Relaxed structures from a DFT study of interstitial F in ZrO2 (P21/c)

They can include metastable forms and reference structures, such as a clean host or a free molecule. Learned potentials proposed many of the starting structures, and made any amorphous part.

A periodic cell (FO48Zr24, charge -1), relaxed in DD-RSH-CAM:
73
Lattice="6.0144 -5.2253 -5.2696 6.0144 5.2253 -5.2696 3.4302 0 10.5104" pbc="T T T"
O 8.514 0.816 -7.148
Zr 10.251 -0.222 -6.803
Zr 7.335 -2.818 -6.37
Zr 7.367 2.35 -6.419
O 9.062 -1.722 -6.066
O 10.975 1.265 -5.44
O 6.207 -1.253 -5.153
O 11.364 -1.241 -5.126
O 6.265 3.952 -5.135
O 8.123 1.678 -4.557
O 8.009 -3.361 -4.438
Zr 9.813 -2.372 -4.177
Zr 9.745 2.924 -4.223
Zr 6.909 0.234 -3.759
Zr 12.065 0.253 -3.766
O 8.637 -0.868 -3.432
O 8.363 3.954 -3.084
O 5.404 -3.906 -2.797
O 5.375 1.341 -2.802
O 10.53 1.4 -2.825
O 5.802 -1.34 -2.518
O 10.946 -1.315 -2.506
O 5.743 3.886 -2.491
O 7.751 -4.292 -1.911
O 2.522 0.917 -1.854
O 12.848 0.941 -1.881
O 7.723 0.955 -1.9
Zr 9.392 -0.206 -1.557
Zr 4.209 -0.219 -1.482
Zr 14.547 -0.215 -1.542
Zr 6.484 -2.826 -1.136
Zr 6.545 2.428 -1.14
O 3.151 -1.965 -0.995
O 8.201 -1.687 -0.804
O 8.133 3.636 -0.6
O 5.048 1.346 -0.196
O 10.101 1.281 -0.183
O 5.459 -1.307 0.098
O 10.518 -1.272 0.113
F 3.313 -0.166 0.463
O 7.299 -3.554 0.724
O 7.323 1.671 0.753
O 12.413 1.719 0.757
Zr 8.957 -2.386 1.074
Zr 8.953 2.858 1.131
Zr 0.996 0.206 1.536
Zr 6.05 0.241 1.474
Zr 11.226 0.211 1.483
O 7.738 -0.928 1.841
O 12.909 -0.915 1.803
O 7.729 4.301 1.911
O 9.654 -3.884 2.46
O 9.662 1.33 2.47
O 4.513 1.375 2.46
O 4.898 -1.285 2.733
O 10.069 -1.347 2.737
O 10.09 3.887 2.746
O 6.836 0.93 3.369
Zr 8.514 -0.223 3.704
Zr 3.364 -0.262 3.76
Zr 5.627 -2.821 4.126
Zr 5.633 2.395 4.132
O 7.315 -1.689 4.473
O 7.333 3.535 4.482
O 9.212 -3.948 5.085
O 4.092 1.272 5.11
O 9.211 1.269 5.089
O 4.509 -1.274 5.384
O 6.407 1.714 6.012
Zr 8.114 2.842 6.344
Zr 8.103 -2.381 6.357
Zr 5.219 0.238 6.771
O 6.915 -0.871 7.085

A periodic cell (FO48Zr24, net moment 1 μB), relaxed in DD-RSH-CAM:
73
Lattice="6.0144 -5.2253 -5.2696 6.0144 5.2253 -5.2696 3.4302 0 10.5104" pbc="T T T"
O 8.512 0.82 -7.148
Zr 10.241 -0.236 -6.814
Zr 7.333 -2.806 -6.374
Zr 7.362 2.357 -6.421
O 9.067 -1.733 -6.073
O 10.973 1.269 -5.435
O 6.204 -1.248 -5.154
O 11.365 -1.262 -5.137
O 6.276 3.969 -5.139
O 8.143 1.675 -4.561
O 8.006 -3.368 -4.447
Zr 9.846 2.792 -4.279
Zr 9.803 -2.376 -4.167
Zr 12.093 0.222 -3.771
Zr 6.91 0.237 -3.75
O 8.635 -0.869 -3.436
O 8.343 3.904 -3.05
O 5.389 -3.887 -2.8
O 5.365 1.347 -2.776
O 10.548 1.372 -2.832
O 5.8 -1.334 -2.518
O 10.953 -1.32 -2.513
O 5.765 3.892 -2.5
O 7.753 -4.305 -1.935
O 7.711 0.947 -1.895
O 12.854 0.927 -1.889
O 2.509 0.887 -1.813
Zr 9.392 -0.199 -1.564
Zr 14.56 -0.214 -1.56
Zr 4.198 -0.243 -1.472
Zr 6.52 -2.822 -1.149
Zr 6.491 2.396 -1.123
O 3.164 -1.965 -0.998
O 8.212 -1.692 -0.811
O 8.166 3.587 -0.753
O 4.987 1.297 -0.157
O 10.097 1.293 -0.19
O 5.454 -1.32 0.091
O 10.519 -1.26 0.109
O 7.298 -3.548 0.717
F 3.222 -0.298 0.669
O 12.403 1.734 0.749
O 7.285 1.691 0.752
Zr 8.958 -2.375 1.08
Zr 8.96 2.84 1.085
Zr 6.039 0.227 1.498
Zr 11.227 0.218 1.48
Zr 0.901 0.268 1.511
O 7.734 -0.919 1.837
O 12.924 -0.899 1.796
O 7.761 4.309 1.853
O 9.657 -3.873 2.473
O 9.654 1.344 2.453
O 4.498 1.368 2.494
O 4.879 -1.296 2.723
O 10.068 -1.335 2.732
O 10.094 3.884 2.734
O 6.823 0.925 3.379
Zr 8.516 -0.211 3.701
Zr 3.425 -0.195 3.794
Zr 5.634 -2.823 4.117
Zr 5.649 2.417 4.142
O 7.313 -1.684 4.464
O 7.353 3.532 4.466
O 9.204 -3.947 5.098
O 4.095 1.289 5.128
O 9.218 1.279 5.097
O 4.509 -1.246 5.381
O 6.406 1.734 6.031
Zr 8.085 -2.357 6.347
Zr 8.124 2.842 6.343
Zr 5.223 0.245 6.791
O 6.918 -0.855 7.087
